BaRuO4 (I41/a)

BaRuO4 was derived from CaRuO4 (I41/a) by replacing Ca by Ba.

Method
We optimised the atoms and lattice with plane-wave r2SCAN in VASP, keeping the symmetry. We then ran the hybrid HSE06 (VASP) on the result. For comparison we relaxed it with PBEsol (Quantum ESPRESSO).

Computing times, on virtual CPUs of a shared Intel Xeon server
Method | k-points | One run
r2SCAN (VASP) | 7×7×7 | not given
r2SCAN (GPAW) | 7×7×7 | 31 min on 8 CPUs
PBEsol (Quantum ESPRESSO) | 7×7×7 | not given
LAK (VASP) | 7×7×7 | not given
MS1 (VASP) | 7×7×7 | not given
HSE06 (VASP) | 6×6×6 | not given
PBEsol+DMFT (w2dynamics) | 6×6×6 | not given
One run is the wall time to compute the 12-atom cell from scratch, at fixed geometry with those k-points, plus any analysis of its bands, orbitals and charges, which differs between methods. HSE06 (VASP) takes its exact exchange from every second k-point along each axis. DMFT's k-points and times are for primitive cells, which can have fewer atoms, and one run covers its bands and all the iterations of its loop.

Bulk BaRuO4 was computed with parallel spins. At its relaxed geometry under PBEsol, one antiparallel start ends about 15 meV per magnetic atom lower, so the moment, gap and stability given are not the ground state's. That test may not hold for r2SCAN, which finds much larger moments.

Structure
The crystal is tetragonal (I41/a). Its primitive cell in fractional coordinates:
a, b, c = 5.575, 5.575, 7.549 Å; α, β, γ = 111.67°, 68.33°, 90°
O 0.5645 0.0567 0.347
O 0.1855 0.6933 0.153
O 0.4597 0.1855 0.847
O 0.2903 0.5645 0.653
O 0.0886 0.2903 0.347
O 0.6614 0.4597 0.153
O 0.6933 0.6614 0.847
O 0.0567 0.0886 0.653
Ba 0.75 0.75 0.5
Ba 0 0 0
Ru 0.25 0.25 0.5
Ru 0.5 0.5 0

Stability
At 0 K, the machine-learned potential SevenNet-0 finds no imaginary vibration in a supercell of 48 atoms.

Properties
Property | Method and value
Band gap (eV) | r2SCAN gives 0.82, HSE06 gives 2.12, PBEsol gives 0.19
Formation energy (eV/atom) | r2SCAN gives −1.847, PBEsol gives −1.652
Spin moment per atom (μB) | r2SCAN gives 0.33, HSE06 gives 0.33, PBEsol gives 0.33
Volume per atom (Å³) | r2SCAN gives 16.67, PBEsol gives 16.43

In r2SCAN the valence edge is mainly O p and Ru d; the conduction edge is mainly Ru d and O p. Dynamical mean-field theory (PBEsol+DMFT in w2dynamics; U = 4.8 eV and J = 0.62 eV on Ru d; a static U of 8 eV on O p) describes the paramagnet at 600 K. Such results depend on U and J, and a gap is typically 0.6 eV off. The paramagnet is an insulator, whose states are 45% Ru d just below the gap and 58% just above. It has a gap of about 0.3 eV and unscreened d moments of up to 1.3 μB.